BaFe2Si2 (I4/mmm)

The starting structure is a calculated one from the Alexandria database (agm002186140).

Method
Our DFT code relaxed the cell in r2SCAN, with our DFT code's soft PAW datasets, plane waves to 500 eV, Gaussian smearing of 0.1 eV. That geometry also served for the hybrid HSE06 (our DFT code). A copy was also relaxed with PBEsol (our DFT code) and the machine-learned potential PET-OMat-S.

Computing times, on virtual CPUs of a shared AMD EPYC server
Method | k-points | One run
r2SCAN (our DFT code) | 10×10×10 | 37 s on 1 CPU
r2SCAN (VASP) | 10×10×10 | not given
PBEsol (our DFT code) | 10×10×10 | 36 s on 1 CPU
r2SCAN (our DFT code, second run) | 10×10×10 | 34 s on 1 CPU
HSE06 (our DFT code) | 10×10×10 | 2 min on 8 CPUs
HISS (our DFT code) | 10×10×10 | 1.8 min on 8 CPUs
PET-OMat-S | n/a | under 1 s on 1 CPU
PBEsol+DMFT (w2dynamics) | 10×10×10 | not given
One run is the wall time to compute the 5-atom cell from scratch, at fixed geometry with those k-points, plus any analysis of its bands, orbitals and charges, which differs between methods. DMFT's k-points and times are for primitive cells, which can have fewer atoms, and one run covers its bands and all the iterations of its loop.

The properties listed below are for a state with no moment on Fe. HSE06 tends to make a metal's bands too wide and its moments too large, so a GGA is often nearer to measurement. The density of states is a broadened average over interpolated bands, and can be 20% or more from the value at the Fermi level itself.

Structure
The crystal is tetragonal (I4/mmm). Its primitive cell in POSCAR format:
BaFe2Si2
1.0
0 -4.0698 0
-4.0698 0 0
2.0349 -2.0349 -5.7624
Si Fe Ba
2 2 1
Direct
0.3288 0.6712 0.3423
0.6712 0.3288 0.6577
0.75 0.75 0.5
0.25 0.25 0.5
0 0 0

Properties
Property | Method and value
Formation energy (eV/atom) | r2SCAN gives −0.130, PBEsol gives −0.367, PET-OMat-S gives −0.301
Volume per atom (Å³) | r2SCAN gives 19.09, PBEsol gives 18.28, PET-OMat-S gives 19.38
Bulk modulus (GPa) | PBEsol gives 72, PET-OMat-S gives 67
Density of states at E_F (states/eV per atom) | r2SCAN gives 0.72, HSE06 gives 0.42, PBEsol gives 0.79
Shear modulus (GPa) | PBEsol gives 54, PET-OMat-S gives 46
Debye temperature from elasticity (K) | PBEsol gives 388, PET-OMat-S gives 362
Highest phonon at Γ (cm⁻¹) | PBEsol gives 437, PET-OMat-S gives 404

It has no band gap in r2SCAN, and the states at the Fermi level are mainly Fe d. It has none in HSE06 or HISS either. Dynamical mean-field theory (PBEsol+DMFT in w2dynamics; U = 6.6 eV and J = 0.82 eV on Fe d) describes the paramagnet at 600 K. Such results depend on U and J. The paramagnet is a Fermi liquid. It has a mass enhancement of 1.5 and no large unscreened d moment.

Stability
At 0 K, PBEsol finds no imaginary vibration at the zone centre.